Relaxed structures: AuYS2

In AuYS2, a fraction x of the S atoms was replaced by Se. Every composition used one cell of 12 atoms with 6 of these sites, and the atoms and the lattice relaxed.

AuYSe2 (P3m1), relaxed in PBE:
{"group": "P3m1", "cell": {"a": 4.556, "c": 6.2}, "sites": [["Au", "1c", "2/3", "1/3", 0.3361], ["Se", "1b", "1/3", "2/3", 0.4756], ["Se", "1c", "2/3", "1/3", 0.8987], ["Y", "1b", "1/3", "2/3", 0.0396]]}
